Crystal record: Cu2AuGaSe2S2 (Fmm2)

Cu2AuGaSe2S2 was derived from Mg2AuGaSe4 (I-42m) by replacing Mg by Cu, then making a 1 + 1 superlattice of Se and S (001) planes.

How was it computed?
VASP relaxed the cell in r2SCAN, with PBE PAW potentials (S, Cu, Ga_d, Se, Au), a 500 eV cutoff, Gaussian smearing of 0.1 eV. That geometry also served for the hybrid HSE06 (VASP). A copy was also relaxed with PBEsol (VASP).

Computing times, on virtual CPUs of a shared Intel Xeon server
Method | k-points | One run
r2SCAN (VASP) | 8×8×8 | not given
r2SCAN (GPAW) | 8×8×8 | 5.5 min on 8 CPUs
PBEsol (VASP) | 8×8×8 | not given
TASK (VASP) | 8×8×8 | not given
HSE06 (VASP) | 8×8×8 | not given
PBEsol+DMFT (w2dynamics) | 6×6×6 | not given
One run is the wall time to compute the 8-atom cell from scratch, at fixed geometry with those k-points, plus any analysis of its bands, orbitals and charges, which differs between methods. HSE06 (VASP) takes its exact exchange from every second k-point along each axis. DMFT's k-points and times are for primitive cells, which can have fewer atoms, and one run covers its bands and all the iterations of its loop.

The formation energy's elemental references include the S8 molecule. HSE06 tends to make a metal's bands too wide and its moments too large, so a GGA is often nearer to measurement. The density of states is a broadened average over interpolated bands, and can be 20% or more from the value at the Fermi level itself. The k-mesh alone can make changes of about 3% in the density of states, so its trend here is hardly resolved.

Where are the atoms?
The crystal is orthorhombic (Fmm2). Its primitive cell in extended XYZ format, in Å:
8
Lattice="5.5191 -0.0175 0 -0.0175 5.5191 0 -2.7508 -2.7508 5.4079" pbc="T T T"
Cu 2.76 -0.009 2.815
Cu -0.009 2.76 2.815
Ga 0 0 5.361
S -1.298 1.298 3.978
S 1.298 -1.298 3.978
Se 4.089 4.089 1.439
Se 1.413 1.413 1.439
Au 2.751 2.751 5.214

What is known of its stability?
At 0 K, the machine-learned potential MACE-MPA-0 finds no imaginary vibration in a supercell of 64 atoms.

What does the calculation predict?
Formation energy (eV/atom): r2SCAN gives −0.347, PBEsol gives −0.271
Volume per atom (Å³): r2SCAN gives 20.59, PBEsol gives 20.18
Density of states within 0.4 eV of E_F (states/eV per atom): r2SCAN gives 0.57, HSE06 gives 0.48, PBEsol gives 0.56

It has no band gap in r2SCAN, and the states at the Fermi level are mainly Cu d and Se p. It has none in HSE06 either. Dynamical mean-field theory (PBEsol+DMFT in w2dynamics; U = 9.4 eV and J = 0.98 eV on Cu d; a static U of 3 eV on S p and 3 eV on Se p) describes the paramagnet at 600 K. Such results depend on U and J, and some true Mott insulators stay metals. The paramagnet is a Fermi liquid. It has a mass enhancement of 1.0 and no large unscreened d moment.